Relaxed structures: Y3C2

The outermost plane of Y on both faces of a (11-20) film of Y3C2 was replaced by Sc, Tb or Lu. The film has 20 atoms in its cell. They relaxed, at the in-plane lattice that an earlier step gave it.

A (11-20) film of Y3C2, about 7 Å thick, relaxed in PBEsol (VASP):
20
Lattice="9.5057 0.0008 0 -1.3523 6.0597 0 0 0 18.3754" pbc="T T F"
Y 2.484 1.208 6.491
Y 5.669 4.852 6.491
Y -0.676 3.03 6.658
C 7.711 0.86 6.887
C 0.442 5.201 6.887
C 1.156 2.192 8.047
C 6.998 3.869 8.047
Y 0 0 8.264
Y 6.276 1.633 8.396
Y 1.878 4.427 8.396
Y 2.554 1.398 9.98
Y 5.6 4.663 9.98
Y -0.676 3.03 10.112
C 7.674 0.839 10.328
C 0.48 5.222 10.328
C 1.118 2.171 11.488
C 7.035 3.89 11.488
Y 0 0 11.717
Y 6.345 1.822 11.885
Y 1.808 4.238 11.885

A (11-20) film of Y3C2, about 7 Å thick, relaxed in rVV10 (our DFT code):
20
Lattice="9.5057 0.0008 0 -1.3523 6.0597 0 0 0 18.3754" pbc="T T F"
Y 2.53 1.245 6.429
Y 5.624 4.816 6.429
Y -0.676 3.03 6.599
C 7.683 0.849 6.814
C 0.471 5.211 6.814
C 1.178 2.2 8.037
C 6.975 3.861 8.037
Y 0 0 8.226
Y 6.239 1.608 8.371
Y 1.914 4.452 8.371
Y 2.59 1.422 10.005
Y 5.563 4.638 10.005
Y -0.676 3.03 10.149
C 7.651 0.831 10.338
C 0.502 5.229 10.338
C 1.147 2.182 11.561
C 7.007 3.879 11.561
Y 0 0 11.777
Y 6.3 1.786 11.947
Y 1.853 4.275 11.947

A (11-20) film of Y3C2, about 7 Å thick, relaxed in r2SCAN (our DFT code):
20
Lattice="9.5057 0.0008 0 -1.3523 6.0597 0 0 0 18.3754" pbc="T T F"
Y 2.506 1.209 6.44
Y 5.647 4.851 6.44
Y -0.676 3.03 6.623
C 7.697 0.858 6.826
C 0.456 5.203 6.826
C 1.179 2.185 8.028
C 6.974 3.875 8.028
Y 0 0 8.219
Y 6.272 1.631 8.369
Y 1.881 4.429 8.369
Y 2.558 1.399 10.007
Y 5.596 4.661 10.007
Y -0.676 3.03 10.157
C 7.65 0.845 10.347
C 0.503 5.215 10.347
C 1.132 2.173 11.549
C 7.021 3.888 11.549
Y 0 0 11.752
Y 6.324 1.821 11.935
Y 1.83 4.239 11.935

A (11-20) film of Y3C2, about 7 Å thick, with Sc for the outermost Y, relaxed in PBEsol (VASP):
20
Lattice="9.5057 0.0008 0 -1.3523 6.0597 0 0 0 18.3992" pbc="T T F"
Sc 2.293 1.071 6.621
Sc 5.86 4.989 6.621
C 7.789 0.913 6.928
Sc -0.676 3.03 6.868
C 0.364 5.147 6.928
C 1.15 2.175 8.04
C 7.004 3.886 8.04
Y 0 0 8.322
Y 6.268 1.657 8.361
Y 1.886 4.403 8.361
Y 2.562 1.373 10.038
Y 5.591 4.687 10.038
Y -0.676 3.03 10.077
C 7.68 0.856 10.359
C 0.474 5.204 10.359
Sc 0 0 11.532
C 1.04 2.117 11.471
C 7.113 3.943 11.471
Sc 6.536 1.96 11.778
Sc 1.617 4.101 11.778

A (11-20) film of Y3C2, about 7 Å thick, with Sc for the outermost Y, relaxed in rVV10 (our DFT code):
20
Lattice="9.5057 0.0008 0 -1.3523 6.0597 0 0 0 18.3992" pbc="T T F"
Sc 2.327 1.091 6.566
Sc 5.827 4.97 6.566
Sc -0.676 3.03 6.823
C 7.77 0.912 6.86
C 0.384 5.149 6.86
C 1.179 2.177 8.026
C 6.975 3.883 8.026
Y 0 0 8.287
Y 6.227 1.642 8.325
Y 1.927 4.419 8.325
Y 2.603 1.389 10.074
Y -0.676 3.03 10.112
Y 5.551 4.671 10.074
C 7.651 0.854 10.373
C 0.503 5.207 10.373
C 1.06 2.119 11.539
C 7.094 3.942 11.539
Sc 0 0 11.576
Sc 6.503 1.94 11.834
Sc 1.65 4.121 11.834

A (11-20) film of Y3C2, about 7 Å thick, with Sc for the outermost Y, relaxed in r2SCAN (our DFT code):
20
Lattice="9.5057 0.0008 0 -1.3523 6.0597 0 0 0 18.3992" pbc="T T F"
Sc 2.308 1.065 6.577
Sc 5.845 4.996 6.577
Sc -0.676 3.03 6.84
C 7.78 0.914 6.878
C 0.373 5.147 6.878
C 1.172 2.167 8.017
C 6.981 3.894 8.017
Y 0 0 8.287
Y 6.256 1.661 8.328
Y 1.898 4.4 8.328
Y 2.574 1.37 10.072
Y -0.676 3.03 10.112
Y 5.579 4.691 10.072
C 7.657 0.864 10.382
C 0.496 5.197 10.382
C 1.049 2.117 11.521
C 7.104 3.944 11.521
Sc 0 0 11.559
Sc 6.521 1.966 11.822
Sc 1.632 4.094 11.822

A (11-20) film of Y3C2, about 7 Å thick, with Lu for the outermost Y, relaxed in PBEsol (VASP):
20
Lattice="9.5057 0.0008 0 -1.3523 6.0597 0 0 0 18.3992" pbc="T T F"
Lu 2.413 1.184 6.561
Lu 5.74 4.876 6.561
Lu -0.676 3.03 6.757
C 7.74 0.884 6.893
C 0.413 5.177 6.893
C 1.142 2.201 8.074
C 7.011 3.86 8.074
Y 0 0 8.286
Y 6.27 1.622 8.381
Y 1.883 4.439 8.381
Y 2.56 1.409 10.018
Y 5.594 4.652 10.018
Y -0.676 3.03 10.113
C 7.687 0.83 10.325
C 0.466 5.231 10.325
C 1.089 2.147 11.506
C 7.064 3.914 11.506
Lu 0 0 11.642
Lu 6.416 1.846 11.838
Lu 1.737 4.214 11.838

A (11-20) film of Y3C2, about 7 Å thick, with Lu for the outermost Y, relaxed in rVV10 (our DFT code):
20
Lattice="9.5057 0.0008 0 -1.3523 6.0597 0 0 0 18.3992" pbc="T T F"
Lu 2.458 1.225 6.504
Lu 5.696 4.836 6.504
Lu -0.676 3.03 6.704
C 7.71 0.87 6.825
C 0.443 5.191 6.825
C 1.161 2.209 8.063
C 6.992 3.852 8.063
Y 0 0 8.252
Y 6.23 1.6 8.356
Y 1.923 4.461 8.356
Y 2.599 1.431 10.043
Y 5.554 4.63 10.043
Y -0.676 3.03 10.147
C 7.668 0.822 10.336
C 0.485 5.239 10.336
C 1.119 2.161 11.574
C 7.034 3.9 11.574
Lu 0 0 11.695
Lu 6.372 1.806 11.895
Lu 1.782 4.254 11.895

A (11-20) film of Y3C2, about 7 Å thick, with Lu for the outermost Y, relaxed in r2SCAN (our DFT code):
20
Lattice="9.5057 0.0008 0 -1.3523 6.0597 0 0 0 18.3992" pbc="T T F"
Lu 2.428 1.183 6.518
Lu 5.726 4.878 6.518
Lu -0.676 3.03 6.732
C 7.726 0.879 6.843
C 0.427 5.181 6.843
C 1.161 2.192 8.047
C 6.992 3.868 8.047
Y 0 0 8.248
Y 6.261 1.627 8.352
Y 1.892 4.433 8.352
Y 2.568 1.403 10.047
Y 5.585 4.657 10.047
Y -0.676 3.03 10.151
C 7.668 0.838 10.352
C 0.485 5.222 10.352
C 1.104 2.151 11.556
C 7.05 3.909 11.556
Lu 0 0 11.667
Lu 6.402 1.848 11.882
Lu 1.752 4.213 11.882
